Relaxed structures: Ga2AlSb3

In Ga2AlSb3, one Al atom in 6 was replaced by Sn or Pb. All runs used one cell of 36 atoms, in which the atoms and the lattice relaxed.

Ga2AlSb3 (P31m), relaxed in N12 (VASP):
{"group": "P31m", "cell": {"a": 7.468, "c": 7.096}, "sites": [["Al", "2b", "1/3", "2/3", 0.5001], ["Ga", "1a", 0, 0, 0.5003], ["Ga", "3c", 0, 0.3333, 0.0002], ["Sb", "1a", 0, 0, 0.8747], ["Sb", "2b", "1/3", "2/3", 0.8743], ["Sb", "3c", 0, 0.3333, 0.3749]]}

Ga2AlSb3 (P31m), relaxed in r2SCAN+rVV10 (our DFT code):
{"group": "P31m", "cell": {"a": 7.474, "c": 7.115}, "sites": [["Al", "2b", "1/3", "2/3", 0.5], ["Ga", "1a", 0, 0, 0.5006], ["Ga", "3c", 0, 0.3328, 0.0009], ["Sb", "1a", 0, 0, 0.874], ["Sb", "2b", "1/3", "2/3", 0.8756], ["Sb", "3c", 0, 0.3315, 0.3737]]}

Ga2AlSb3 (P31m), relaxed in HSE06 (our DFT code):
{"group": "P31m", "cell": {"a": 7.51, "c": 7.143}, "sites": [["Al", "2b", "1/3", "2/3", 0.4999], ["Ga", "1a", 0, 0, 0.5003], ["Ga", "3c", 0, 0.333, 0.0007], ["Sb", "1a", 0, 0, 0.8742], ["Sb", "2b", "1/3", "2/3", 0.8752], ["Sb", "3c", 0, 0.3322, 0.3742]]}

Sn substituting for Al in Ga2AlSb3 (P31m), 1 in 6, relaxed in r2SCAN (our DFT code):
{"group": "R3", "cell": {"a": 13.101, "c": 21.488}, "sites": [["Al", "3a", 0, 0, 0.1669], ["Al", "3a", 0, 0, 0.8325], ["Al", "9b", 0.0027, 0.3347, 0.8329], ["Ga", "9b", 0.0035, 0.6688, 0.8327], ["Ga", "9b", 0.1075, 0.5541, 0.9995], ["Ga", "9b", 0.1093, 0.5547, 0.3354], ["Ga", "9b", 0.1106, 0.8891, 0.9995], ["Sb", "3a", 0, 0, 0.0415], ["Sb", "3a", 0, 0, 0.3675], ["Sb", "3a", 0, 0, 0.707], ["Sb", "9b", 0.0003, 0.3347, 0.7082], ["Sb", "9b", 0.0006, 0.6659, 0.7086], ["Sb", "9b", 0.0971, 0.5497, 0.2111], ["Sb", "9b", 0.1105, 0.8878, 0.2085], ["Sb", "9b", 0.1107, 0.8887, 0.875], ["Sn", "3a", 0, 0, 0.5004]]}

Sn substituting for Al in Ga2AlSb3 (P31m), 1 in 6, relaxed in PBEsol (our DFT code):
{"group": "R3", "cell": {"a": 13.061, "c": 21.375}, "sites": [["Al", "3a", 0, 0, 0.4991], ["Al", "3a", 0, 0, 0.834], ["Al", "9b", 0.003, 0.335, 0.4997], ["Ga", "9b", 0.0037, 0.6687, 0.4994], ["Ga", "9b", 0.1071, 0.5539, 0.6666], ["Ga", "9b", 0.1095, 0.5549, 0.0021], ["Ga", "9b", 0.1105, 0.8891, 0.6661], ["Sb", "3a", 0, 0, 0.0337], ["Sb", "3a", 0, 0, 0.3734], ["Sb", "3a", 0, 0, 0.7082], ["Sb", "9b", 0.0006, 0.6684, 0.7086], ["Sb", "9b", 0.0008, 0.335, 0.3747], ["Sb", "9b", 0.097, 0.5497, 0.8776], ["Sb", "9b", 0.1103, 0.8876, 0.8754], ["Sb", "9b", 0.1105, 0.8885, 0.5416], ["Sn", "3a", 0, 0, 0.167]]}

Sn substituting for Al in Ga2AlSb3 (P31m), 1 in 6, relaxed in N12 (VASP):
{"group": "R3", "cell": {"a": 13.046, "c": 21.356}, "sites": [["Al", "3a", 0, 0, 0.4995], ["Al", "3a", 0, 0, 0.8342], ["Al", "9b", 0.0032, 0.3347, 0.4996], ["Ga", "9b", 0.0037, 0.6692, 0.4994], ["Ga", "9b", 0.1069, 0.5536, 0.6662], ["Ga", "9b", 0.1099, 0.5549, 0.0019], ["Ga", "9b", 0.1106, 0.2216, 0.6667], ["Sb", "3a", 0, 0, 0.0333], ["Sb", "3a", 0, 0, 0.3743], ["Sb", "3a", 0, 0, 0.7089], ["Sb", "9b", 0.0003, 0.6681, 0.7084], ["Sb", "9b", 0.0004, 0.3326, 0.7087], ["Sb", "9b", 0.0969, 0.5486, 0.8773], ["Sb", "9b", 0.1102, 0.2213, 0.5417], ["Sb", "9b", 0.1109, 0.5556, 0.5414], ["Sn", "3a", 0, 0, 0.1665]]}

Sn substituting for Al in Ga2AlSb3 (P31m), 1 in 6, relaxed in r2SCAN+rVV10 (our DFT code):
{"group": "R3", "cell": {"a": 13.041, "c": 21.395}, "sites": [["Al", "3a", 0, 0, 0.499], ["Al", "3a", 0, 0, 0.8335], ["Al", "9b", 0.0028, 0.3348, 0.4995], ["Ga", "9b", 0.0036, 0.6688, 0.4993], ["Ga", "9b", 0.1076, 0.5541, 0.6662], ["Ga", "9b", 0.1091, 0.5547, 0.0021], ["Ga", "9b", 0.1105, 0.8892, 0.6661], ["Sb", "3a", 0, 0, 0.0345], ["Sb", "3a", 0, 0, 0.3734], ["Sb", "3a", 0, 0, 0.7081], ["Sb", "9b", 0.0002, 0.3346, 0.3748], ["Sb", "9b", 0.0004, 0.6657, 0.3753], ["Sb", "9b", 0.0969, 0.5497, 0.8779], ["Sb", "9b", 0.1105, 0.8876, 0.8752], ["Sb", "9b", 0.1106, 0.8886, 0.5417], ["Sn", "3a", 0, 0, 0.1674]]}

Sn substituting for Al in Ga2AlSb3 (P31m), 1 in 6, relaxed in HSE06 (our DFT code):
{"group": "R3", "cell": {"a": 13.086, "c": 21.496}, "sites": [["Al", "3a", 0, 0, 0.4993], ["Al", "3a", 0, 0, 0.8339], ["Al", "9b", 0.0027, 0.3347, 0.4995], ["Ga", "9b", 0.0032, 0.6687, 0.4994], ["Ga", "9b", 0.1073, 0.5539, 0.6661], ["Ga", "9b", 0.1098, 0.555, 0.0019], ["Ga", "9b", 0.1107, 0.8891, 0.6662], ["Sb", "3a", 0, 0, 0.0343], ["Sb", "3a", 0, 0, 0.3741], ["Sb", "3a", 0, 0, 0.7086], ["Sb", "9b", 0.0004, 0.3345, 0.3751], ["Sb", "9b", 0.0006, 0.666, 0.3754], ["Sb", "9b", 0.0978, 0.5495, 0.8775], ["Sb", "9b", 0.1106, 0.5559, 0.5418], ["Sb", "9b", 0.1109, 0.889, 0.5417], ["Sn", "3a", 0, 0, 0.1667]]}

Pb substituting for Al in Ga2AlSb3 (P31m), 1 in 6, relaxed in r2SCAN (our DFT code):
{"group": "R3", "cell": {"a": 13.12, "c": 21.522}, "sites": [["Al", "3a", 0, 0, 0.4993], ["Al", "3a", 0, 0, 0.8337], ["Al", "9b", 0.0021, 0.3338, 0.4997], ["Ga", "9b", 0.0028, 0.6693, 0.4996], ["Ga", "9b", 0.1077, 0.5542, 0.665], ["Ga", "9b", 0.1084, 0.5544, 0.0027], ["Ga", "9b", 0.1107, 0.8888, 0.6664], ["Pb", "3a", 0, 0, 0.167], ["Sb", "3a", 0, 0, 0.0306], ["Sb", "3a", 0, 0, 0.3736], ["Sb", "3a", 0, 0, 0.7081], ["Sb", "9b", 0.0013, 0.6673, 0.7089], ["Sb", "9b", 0.0015, 0.3341, 0.7083], ["Sb", "9b", 0.0916, 0.5468, 0.8794], ["Sb", "9b", 0.1095, 0.5557, 0.5409], ["Sb", "9b", 0.1109, 0.8886, 0.5417]]}

Pb substituting for Al in Ga2AlSb3 (P31m), 1 in 6, relaxed in PBEsol (our DFT code):
{"group": "R3", "cell": {"a": 13.078, "c": 21.408}, "sites": [["Al", "3a", 0, 0, 0.4993], ["Al", "3a", 0, 0, 0.8342], ["Al", "9b", 0.0023, 0.334, 0.4998], ["Ga", "9b", 0.0029, 0.6693, 0.4996], ["Ga", "9b", 0.1073, 0.554, 0.6653], ["Ga", "9b", 0.1086, 0.5545, 0.0029], ["Ga", "9b", 0.1105, 0.8889, 0.6664], ["Pb", "3a", 0, 0, 0.1666], ["Sb", "3a", 0, 0, 0.0301], ["Sb", "3a", 0, 0, 0.3735], ["Sb", "3a", 0, 0, 0.7082], ["Sb", "9b", 0.0012, 0.6676, 0.7087], ["Sb", "9b", 0.0014, 0.3338, 0.7081], ["Sb", "9b", 0.0919, 0.5471, 0.8793], ["Sb", "9b", 0.1095, 0.5559, 0.5411], ["Sb", "9b", 0.1107, 0.8885, 0.5417]]}

Pb substituting for Al in Ga2AlSb3 (P31m), 1 in 6, relaxed in N12 (VASP):
{"group": "R3", "cell": {"a": 13.063, "c": 21.395}, "sites": [["Al", "3a", 0, 0, 0.4995], ["Al", "3a", 0, 0, 0.8345], ["Al", "9b", 0.0025, 0.3336, 0.4998], ["Ga", "9b", 0.0029, 0.6695, 0.4997], ["Ga", "9b", 0.1068, 0.5534, 0.6651], ["Ga", "9b", 0.109, 0.5545, 0.0027], ["Ga", "9b", 0.1108, 0.2216, 0.6668], ["Pb", "3a", 0, 0, 0.1659], ["Sb", "3a", 0, 0, 0.0291], ["Sb", "3a", 0, 0, 0.3743], ["Sb", "3a", 0, 0, 0.7091], ["Sb", "9b", 0.001, 0.6673, 0.7086], ["Sb", "9b", 0.0011, 0.3337, 0.7088], ["Sb", "9b", 0.0916, 0.5459, 0.879], ["Sb", "9b", 0.1097, 0.555, 0.5407], ["Sb", "9b", 0.1103, 0.2216, 0.5416]]}

Pb substituting for Al in Ga2AlSb3 (P31m), 1 in 6, relaxed in r2SCAN+rVV10 (our DFT code):
{"group": "R3", "cell": {"a": 13.062, "c": 21.425}, "sites": [["Al", "3a", 0, 0, 0.4992], ["Al", "3a", 0, 0, 0.8337], ["Al", "9b", 0.0022, 0.334, 0.4997], ["Ga", "9b", 0.0029, 0.6692, 0.4995], ["Ga", "9b", 0.1077, 0.5542, 0.6651], ["Ga", "9b", 0.1084, 0.5545, 0.0028], ["Ga", "9b", 0.1107, 0.8888, 0.6663], ["Pb", "3a", 0, 0, 0.1672], ["Sb", "3a", 0, 0, 0.0309], ["Sb", "3a", 0, 0, 0.3735], ["Sb", "3a", 0, 0, 0.708], ["Sb", "9b", 0.0013, 0.6674, 0.7088], ["Sb", "9b", 0.0015, 0.334, 0.7082], ["Sb", "9b", 0.0914, 0.5468, 0.8794], ["Sb", "9b", 0.1095, 0.5558, 0.5411], ["Sb", "9b", 0.1109, 0.8885, 0.5417]]}

Pb substituting for Al in Ga2AlSb3 (P31m), 1 in 6, relaxed in HSE06 (our DFT code):
{"group": "R3", "cell": {"a": 13.107, "c": 21.536}, "sites": [["Al", "3a", 0, 0, 0.1671], ["Al", "3a", 0, 0, 0.8325], ["Al", "9b", 0.0021, 0.3337, 0.8331], ["Ga", "9b", 0.0027, 0.6693, 0.833], ["Ga", "9b", 0.1082, 0.5542, 0.3358], ["Ga", "9b", 0.1082, 0.5543, 0.9981], ["Ga", "9b", 0.1109, 0.8889, 0.9995], ["Pb", "3a", 0, 0, 0.5015], ["Sb", "3a", 0, 0, 0.0416], ["Sb", "3a", 0, 0, 0.365], ["Sb", "3a", 0, 0, 0.707], ["Sb", "9b", 0.0014, 0.6674, 0.0422], ["Sb", "9b", 0.0016, 0.3342, 0.0419], ["Sb", "9b", 0.0907, 0.546, 0.2128], ["Sb", "9b", 0.1096, 0.5555, 0.8742], ["Sb", "9b", 0.111, 0.2222, 0.8748]]}
